Orthorhombic HfZrTaWSi2 from first principles

This crystal was derived from HfWSi (Pnma) by making a 2 + 2 superlattice of W and Ta (100) planes, then replacing 50% of the Hf by Zr in an ordered pattern.

Method
The geometry is from r2SCAN (VASP, 450 eV cutoff) under symmetry constraints. Values from the machine-learned potential MACE-MPA-0 follow a separate relaxation.

Computing times, on virtual CPUs of a shared Intel Xeon server
Method | k-points | One run
r2SCAN (VASP) | 8×4×4 | not given
r2SCAN (GPAW) | 8×4×4 | 4.7 min on 8 CPUs
TM (VASP) | 8×4×4 | not given
MACE-MPA-0 | n/a | under 1 s on 1 CPU
One run is the wall time to compute the 12-atom cell from scratch, at fixed geometry with those k-points, plus any analysis of its bands, orbitals and charges, which differs between methods.

The density of states is a broadened average over interpolated bands, and can be 20% or more from the value at the Fermi level itself.

Structure
data_HfZrTaWSi2
_symmetry_space_group_name_H-M 'Pmn21'
_symmetry_Int_Tables_number 31
_cell_length_a 3.553
_cell_length_b 6.955
_cell_length_c 8.323
_cell_angle_alpha 90
_cell_angle_beta 90
_cell_angle_gamma 90
loop_
_atom_site_label
_atom_site_fract_x
_atom_site_fract_y
_atom_site_fract_z
Si1 0 0.0061 0.1419
Si2 0 0.5065 0.3601
Zr1 0 0.7892 0.8324
Hf1 0 0.2942 0.6654
Ta1 0 0.878 0.4406
W1 0 0.3867 0.0596

Properties
Method | Formation energy (eV/atom) | Volume per atom (Å³) | Bulk modulus (GPa) | Density of states within 0.4 eV of E_F (states/eV per atom)
r2SCAN | −0.751 | 17.14 | n/a | 0.26
MACE-MPA-0 | −0.687 | 17.16 | 196 | n/a

It has no band gap in r2SCAN, and the states at the Fermi level are mainly Zr d, Ta d and Hf d.

Stability
At 0 K, MACE-MPA-0 finds no imaginary vibration in a supercell of 48 atoms.